Relaxed structures: TiRhAg2

Hydrostatic pressure was applied to TiRhAg2. The atoms and the lattice relaxed at each pressure.

TiRhAg2 (I4/mmm), relaxed in OFR2 (VASP):
{"group": "I4/mmm", "cell": {"a": 3.734, "c": 8.805}, "sites": [["Ag", "4d", 0, 0.5, 0.25], ["Rh", "2b", 0, 0, 0.5], ["Ti", "2a", 0, 0, 0]]}

TiRhAg2 (I4/mmm), relaxed in rev-vdW-DF2 (CP2K):
{"group": "I4/mmm", "cell": {"a": 3.777, "c": 8.934}, "sites": [["Ag", "4d", 0, 0.5, 0.25], ["Rh", "2b", 0, 0, 0.5], ["Ti", "2a", 0, 0, 0]]}

TiRhAg2 (I4/mmm), at 1.5 GPa, relaxed in r2SCAN (our DFT code):
{"group": "I4/mmm", "cell": {"a": 3.738, "c": 8.875}, "sites": [["Ag", "4d", 0, 0.5, 0.25], ["Rh", "2b", 0, 0, 0.5], ["Ti", "2a", 0, 0, 0]]}

TiRhAg2 (I4/mmm), at 1.5 GPa, relaxed in PBEsol (our DFT code):
{"group": "I4/mmm", "cell": {"a": 3.727, "c": 8.724}, "sites": [["Ag", "4d", 0, 0.5, 0.25], ["Rh", "2b", 0, 0, 0.5], ["Ti", "2a", 0, 0, 0]]}

TiRhAg2 (I4/mmm), at 1.5 GPa, relaxed in LDA (VASP):
{"group": "I4/mmm", "cell": {"a": 3.694, "c": 8.641}, "sites": [["Ag", "4d", 0, 0.5, 0.25], ["Rh", "2b", 0, 0, 0.5], ["Ti", "2a", 0, 0, 0]]}

TiRhAg2 (I4/mmm), at 1.5 GPa, relaxed in OFR2 (VASP):
{"group": "I4/mmm", "cell": {"a": 3.726, "c": 8.769}, "sites": [["Ag", "4d", 0, 0.5, 0.25], ["Rh", "2b", 0, 0, 0.5], ["Ti", "2a", 0, 0, 0]]}

TiRhAg2 (I4/mmm), at 1.5 GPa, relaxed in HSE06 (our DFT code):
{"group": "I4/mmm", "cell": {"a": 3.724, "c": 8.939}, "sites": [["Ag", "4d", 0, 0.5, 0.25], ["Rh", "2b", 0, 0, 0.5], ["Ti", "2a", 0, 0, 0]]}

TiRhAg2 (I4/mmm), at 3 GPa, relaxed in r2SCAN (our DFT code):
{"group": "I4/mmm", "cell": {"a": 3.729, "c": 8.838}, "sites": [["Ag", "4d", 0, 0.5, 0.25], ["Rh", "2b", 0, 0, 0.5], ["Ti", "2a", 0, 0, 0]]}

TiRhAg2 (I4/mmm), at 3 GPa, relaxed in PBEsol (our DFT code):
{"group": "I4/mmm", "cell": {"a": 3.718, "c": 8.692}, "sites": [["Ag", "4d", 0, 0.5, 0.25], ["Rh", "2b", 0, 0, 0.5], ["Ti", "2a", 0, 0, 0]]}

TiRhAg2 (I4/mmm), at 3 GPa, relaxed in LDA (VASP):
{"group": "I4/mmm", "cell": {"a": 3.686, "c": 8.612}, "sites": [["Ag", "4d", 0, 0.5, 0.25], ["Rh", "2b", 0, 0, 0.5], ["Ti", "2a", 0, 0, 0]]}

TiRhAg2 (I4/mmm), at 3 GPa, relaxed in OFR2 (VASP):
{"group": "I4/mmm", "cell": {"a": 3.717, "c": 8.735}, "sites": [["Ag", "4d", 0, 0.5, 0.25], ["Rh", "2b", 0, 0, 0.5], ["Ti", "2a", 0, 0, 0]]}

TiRhAg2 (I4/mmm), at 3 GPa, relaxed in HSE06 (our DFT code):
{"group": "I4/mmm", "cell": {"a": 3.715, "c": 8.899}, "sites": [["Ag", "4d", 0, 0.5, 0.25], ["Rh", "2b", 0, 0, 0.5], ["Ti", "2a", 0, 0, 0]]}

TiRhAg2 (I4/mmm), at 4.5 GPa, relaxed in r2SCAN (our DFT code):
{"group": "I4/mmm", "cell": {"a": 3.721, "c": 8.803}, "sites": [["Ag", "4d", 0, 0.5, 0.25], ["Rh", "2b", 0, 0, 0.5], ["Ti", "2a", 0, 0, 0]]}

TiRhAg2 (I4/mmm), at 4.5 GPa, relaxed in PBEsol (our DFT code):
{"group": "I4/mmm", "cell": {"a": 3.71, "c": 8.661}, "sites": [["Ag", "4d", 0, 0.5, 0.25], ["Rh", "2b", 0, 0, 0.5], ["Ti", "2a", 0, 0, 0]]}

TiRhAg2 (I4/mmm), at 4.5 GPa, relaxed in LDA (VASP):
{"group": "I4/mmm", "cell": {"a": 3.678, "c": 8.584}, "sites": [["Ag", "4d", 0, 0.5, 0.25], ["Rh", "2b", 0, 0, 0.5], ["Ti", "2a", 0, 0, 0]]}

TiRhAg2 (I4/mmm), at 4.5 GPa, relaxed in OFR2 (VASP):
{"group": "I4/mmm", "cell": {"a": 3.709, "c": 8.702}, "sites": [["Ag", "4d", 0, 0.5, 0.25], ["Rh", "2b", 0, 0, 0.5], ["Ti", "2a", 0, 0, 0]]}

TiRhAg2 (I4/mmm), at 4.5 GPa, relaxed in HSE06 (our DFT code):
{"group": "I4/mmm", "cell": {"a": 3.707, "c": 8.862}, "sites": [["Ag", "4d", 0, 0.5, 0.25], ["Rh", "2b", 0, 0, 0.5], ["Ti", "2a", 0, 0, 0]]}

TiRhAg2 (I4/mmm), at 4.5 GPa, relaxed in rev-vdW-DF2 (CP2K):
{"group": "I4/mmm", "cell": {"a": 3.749, "c": 8.819}, "sites": [["Ag", "4d", 0, 0.5, 0.25], ["Rh", "2b", 0, 0, 0.5], ["Ti", "2a", 0, 0, 0]]}
